Relaxed structures: Hf4CN2

One point defect at a time was put into Hf4CN2: N vacancy (site 2 of 2); C-on-N antisite (site 2 of 2); Hf vacancy (next to 4 N). The perfect cell has 28 atoms. Its lattice was held, and the atoms relaxed.

A neutral N vacancy (site 2 of 2) in Hf4CN2 (Cmme), 28-atom cell, relaxed in PBEsol (Quantum ESPRESSO):
{"group": "I222", "cell": {"a": 6.397, "b": 9.104, "c": 12.793}, "sites": [["C", "4i", 0, 0, 0.2522], ["C", "4j", 0, 0.5, 0.2483], ["Hf", "4g", 0, 0.2516, 0], ["Hf", "4h", 0, 0.2594, 0.5], ["Hf", "8k", 0.0035, 0.2477, 0.2522], ["Hf", "8k", 0.2451, 0.4874, 0.1266], ["Hf", "8k", 0.2478, 0.0104, 0.1264], ["N", "2a", 0, 0, 0], ["N", "2b", 0, 0.5, 0.5], ["N", "2d", 0, 0.5, 0], ["N", "8k", 0.2497, 0.2509, 0.6236]]}

A neutral C-on-N antisite (site 2 of 2) in Hf4CN2 (Cmme), 28-atom cell, relaxed in PBEsol (Quantum ESPRESSO):
{"group": "I222", "cell": {"a": 6.397, "b": 9.104, "c": 12.793}, "sites": [["C", "2c", 0, 0, 0.5], ["C", "4i", 0, 0, 0.2489], ["C", "4j", 0, 0.5, 0.2509], ["Hf", "4g", 0, 0.2497, 0], ["Hf", "4h", 0, 0.2506, 0.5], ["Hf", "8k", 0.0019, 0.25, 0.7503], ["Hf", "8k", 0.2498, 0.0114, 0.1255], ["Hf", "8k", 0.25, 0.0116, 0.6252], ["N", "2a", 0, 0, 0], ["N", "2b", 0, 0.5, 0.5], ["N", "2d", 0, 0.5, 0], ["N", "8k", 0.2489, 0.2497, 0.1242]]}

A neutral Hf vacancy (next to 4 N) in Hf4CN2 (Cmme), 28-atom cell, relaxed in PBEsol (Quantum ESPRESSO):
{"group": "C2/m", "cell": {"a": 14.303, "b": 9.104, "c": 6.397, "beta": 116.57}, "sites": [["C", "8j", 0.249, 0.2492, 0.2477], ["Hf", "2b", 0, 0.5, 0], ["Hf", "2c", 0, 0, 0.5], ["Hf", "2d", 0, 0.5, 0.5], ["Hf", "4i", 0.2485, 0, 0.7374], ["Hf", "4i", 0.2493, 0, 0.2434], ["Hf", "8j", 0.1235, 0.2339, 0.8766], ["Hf", "8j", 0.1245, 0.2608, 0.3726], ["N", "4g", 0, 0.2601, 0], ["N", "4h", 0, 0.2468, 0.5], ["N", "4i", 0.1238, 0.5, 0.3766], ["N", "4i", 0.1265, 0, 0.8698]]}
